Relaxed structures: MgTiFe4

One point defect at a time was put into MgTiFe4: Ti-on-Mg antisite; Ti vacancy; Fe vacancy. The perfect cell has 24 atoms. Its lattice was held, and the atoms relaxed.

A neutral Ti-on-Mg antisite in MgTiFe4 (F-43m), 24-atom cell, spin-polarized, relaxed in r2SCAN (doubtful):
{"group": "P-43m", "cell": {"a": 6.888}, "sites": [["Fe", "4e", 0.3751, 0.3751, 0.6249], ["Fe", "12i", 0.1246, 0.1246, 0.6263], ["Mg", "3c", 0, 0.5, 0.5], ["Ti", "1a", 0, 0, 0], ["Ti", "4e", 0.2503, 0.2503, 0.2503]]}

A neutral Ti-on-Mg antisite in MgTiFe4 (F-43m), 24-atom cell, spin-polarized, relaxed in PBEsol (doubtful):
{"group": "P-43m", "cell": {"a": 6.676}, "sites": [["Fe", "4e", 0.3742, 0.3742, 0.6258], ["Fe", "12i", 0.1242, 0.1242, 0.6262], ["Mg", "3c", 0, 0.5, 0.5], ["Ti", "1a", 0, 0, 0], ["Ti", "4e", 0.2516, 0.2516, 0.2516]]}

A neutral Ti vacancy in MgTiFe4 (F-43m), 24-atom cell, spin-polarized, relaxed in r2SCAN (doubtful):
{"group": "P-43m", "cell": {"a": 6.888}, "sites": [["Fe", "4e", 0.3751, 0.3751, 0.3751], ["Fe", "12i", 0.1273, 0.1273, 0.3804], ["Mg", "4e", 0.2455, 0.2455, 0.7545], ["Ti", "3c", 0, 0.5, 0.5]]}

A neutral Ti vacancy in MgTiFe4 (F-43m), 24-atom cell, spin-polarized, relaxed in PBEsol (doubtful):
{"group": "P-43m", "cell": {"a": 6.676}, "sites": [["Fe", "4e", 0.3762, 0.3762, 0.3762], ["Fe", "12i", 0.1283, 0.1283, 0.3797], ["Mg", "4e", 0.2388, 0.2388, 0.7612], ["Ti", "3c", 0, 0.5, 0.5]]}

A neutral Fe vacancy in MgTiFe4 (F-43m), 24-atom cell, spin-polarized, relaxed in r2SCAN (doubtful):
{"group": "R3m", "cell": {"a": 9.741, "c": 11.93}, "sites": [["Fe", "9b", 0.0844, 0.1688, 0.5354], ["Fe", "9b", 0.1668, 0.3335, 0.7083], ["Fe", "9b", 0.1694, 0.0847, 0.2139], ["Fe", "18c", 0.0826, 0.4156, 0.5411], ["Mg", "3a", 0, 0, 0.0006], ["Mg", "9b", 0.1692, 0.3384, 0.3329], ["Ti", "3a", 0, 0, 0.7478], ["Ti", "9b", 0.0061, 0.503, 0.7529]]}

A neutral Fe vacancy in MgTiFe4 (F-43m), 24-atom cell, spin-polarized, relaxed in PBEsol (doubtful):
{"group": "R3m", "cell": {"a": 9.442, "c": 11.564}, "sites": [["Fe", "9b", 0.0005, 0.5003, 0.374], ["Fe", "9b", 0.0809, 0.1619, 0.5417], ["Fe", "9b", 0.1627, 0.0813, 0.2078], ["Fe", "18c", 0.0824, 0.4153, 0.5415], ["Mg", "3a", 0, 0, 0.9981], ["Mg", "9b", 0.0031, 0.5015, 0.0011], ["Ti", "3a", 0, 0, 0.7488], ["Ti", "9b", 0.0057, 0.5028, 0.7519]]}
